Relaxed structures: CuFe7C2

Biaxial strain was applied to CuFe7C2 in the (001) plane. Positive strain is tensile. The atoms and the rest of the lattice relaxed, so that the only stress is the imposed one.

CuFe7C2 (P4/mmm), -0.5% biaxial strain in the (001) plane, spin-polarized, relaxed in LDA:
{"group": "P4/mmm", "cell": {"a": 5.167, "c": 3.699}, "sites": [["C", "1b", 0, 0, 0.5], ["C", "1d", 0.5, 0.5, 0.5], ["Cu", "1a", 0, 0, 0], ["Fe", "1c", 0.5, 0.5, 0], ["Fe", "2f", 0, 0.5, 0], ["Fe", "4k", 0.2486, 0.2486, 0.5]]}

CuFe7C2 (P4/mmm), -1% biaxial strain in the (001) plane, spin-polarized, relaxed in LDA:
{"group": "P4/mmm", "cell": {"a": 5.141, "c": 3.71}, "sites": [["C", "1b", 0, 0, 0.5], ["C", "1d", 0.5, 0.5, 0.5], ["Cu", "1a", 0, 0, 0], ["Fe", "1c", 0.5, 0.5, 0], ["Fe", "2f", 0, 0.5, 0], ["Fe", "4k", 0.2487, 0.2487, 0.5]]}

CuFe7C2 (P4/mmm), -1.5% biaxial strain in the (001) plane, spin-polarized, relaxed in LDA:
{"group": "P4/mmm", "cell": {"a": 5.115, "c": 3.721}, "sites": [["C", "1b", 0, 0, 0.5], ["C", "1d", 0.5, 0.5, 0.5], ["Cu", "1a", 0, 0, 0], ["Fe", "1c", 0.5, 0.5, 0], ["Fe", "2f", 0, 0.5, 0], ["Fe", "4k", 0.2487, 0.2487, 0.5]]}

CuFe7C2 (P4/mmm), -1.5% biaxial strain in the (001) plane, other dimensions held, spin-polarized, relaxed in LDA:
{"group": "P4/mmm", "cell": {"a": 5.115, "c": 3.687}, "sites": [["C", "1b", 0, 0, 0.5], ["C", "1d", 0.5, 0.5, 0.5], ["Cu", "1a", 0, 0, 0], ["Fe", "1c", 0.5, 0.5, 0], ["Fe", "2f", 0, 0.5, 0], ["Fe", "4k", 0.2488, 0.2488, 0.5]]}
